Relaxed structures: TaSe2

In TaSe2, one Ta atom in 12 (site 1 of 2) was replaced by Cd or Sn. All runs used one cell of 36 atoms, in which the atoms and the lattice relaxed.

Cd substituting for Ta (site 1 of 2) in TaSe2 (P63mc), 1 in 12, relaxed in r2SCAN+D3(BJ):
{"group": "P31m", "cell": {"a": 6.029, "c": 25.635}, "sites": [["Cd", "1a", 0, 0, 0.0123], ["Se", "1a", 0, 0, 0.1862], ["Se", "1a", 0, 0, 0.3152], ["Se", "2b", "1/3", "2/3", 0.1869], ["Se", "2b", "1/3", "2/3", 0.3155], ["Se", "3c", 0, 0.3332, 0.4347], ["Se", "3c", 0, 0.3333, 0.5633], ["Se", "3c", 0, 0.3454, 0.9318], ["Se", "3c", 0, 0.3837, 0.0639], ["Se", "3c", 0, 0.6665, 0.6849], ["Se", "3c", 0, 0.667, 0.8136], ["Ta", "1a", 0, 0, 0.7491], ["Ta", "2b", "1/3", "2/3", 0.7492], ["Ta", "2b", "1/3", "2/3", 0.9935], ["Ta", "3c", 0, 0.6666, 0.4988], ["Ta", "3c", 0, 0.6666, 0.2511]]}

Cd substituting for Ta (site 1 of 2) in TaSe2 (P63mc), 1 in 12, relaxed in rVV10:
{"group": "P31m", "cell": {"a": 6.122, "c": 25.769}, "sites": [["Cd", "1a", 0, 0, 0.9795], ["Se", "1a", 0, 0, 0.6838], ["Se", "1a", 0, 0, 0.8146], ["Se", "2b", "1/3", "2/3", 0.6835], ["Se", "2b", "1/3", "2/3", 0.8138], ["Se", "3c", 0, 0.3332, 0.1856], ["Se", "3c", 0, 0.3335, 0.3161], ["Se", "3c", 0, 0.6053, 0.936], ["Se", "3c", 0, 0.662, 0.0695], ["Se", "3c", 0, 0.6667, 0.4357], ["Se", "3c", 0, 0.6668, 0.5662], ["Ta", "1a", 0, 0, 0.251], ["Ta", "2b", "1/3", "2/3", 0.0093], ["Ta", "2b", "1/3", "2/3", 0.2509], ["Ta", "3c", 0, 0.3334, 0.7488], ["Ta", "3c", 0, 0.3334, 0.5012]]}

Sn substituting for Ta (site 1 of 2) in TaSe2 (P63mc), 1 in 12, relaxed in r2SCAN+D3(BJ):
{"group": "P31m", "cell": {"a": 6.022, "c": 25.677}, "sites": [["Se", "1a", 0, 0, 0.6843], ["Se", "1a", 0, 0, 0.8131], ["Se", "2b", "1/3", "2/3", 0.6843], ["Se", "2b", "1/3", "2/3", 0.8127], ["Se", "3c", 0, 0.333, 0.187], ["Se", "3c", 0, 0.3334, 0.3156], ["Se", "3c", 0, 0.6365, 0.9348], ["Se", "3c", 0, 0.6448, 0.0678], ["Se", "3c", 0, 0.6666, 0.437], ["Se", "3c", 0, 0.6667, 0.5655], ["Sn", "1a", 0, 0, 0.9981], ["Ta", "1a", 0, 0, 0.2513], ["Ta", "2b", "1/3", "2/3", 0.0026], ["Ta", "2b", "1/3", "2/3", 0.2513], ["Ta", "3c", 0, 0.3332, 0.7484], ["Ta", "3c", 0, 0.3333, 0.5014]]}

Sn substituting for Ta (site 1 of 2) in TaSe2 (P63mc), 1 in 12, relaxed in rVV10:
{"group": "P31m", "cell": {"a": 6.126, "c": 25.775}, "sites": [["Se", "1a", 0, 0, 0.6835], ["Se", "1a", 0, 0, 0.8143], ["Se", "2b", "1/3", "2/3", 0.6834], ["Se", "2b", "1/3", "2/3", 0.8136], ["Se", "3c", 0, 0.333, 0.1857], ["Se", "3c", 0, 0.3334, 0.316], ["Se", "3c", 0, 0.6194, 0.9346], ["Se", "3c", 0, 0.647, 0.07], ["Se", "3c", 0, 0.6667, 0.4357], ["Se", "3c", 0, 0.6667, 0.566], ["Sn", "1a", 0, 0, 0.9918], ["Ta", "1a", 0, 0, 0.2508], ["Ta", "2b", "1/3", "2/3", 0.0061], ["Ta", "2b", "1/3", "2/3", 0.251], ["Ta", "3c", 0, 0.3331, 0.7485], ["Ta", "3c", 0, 0.3333, 0.5011]]}
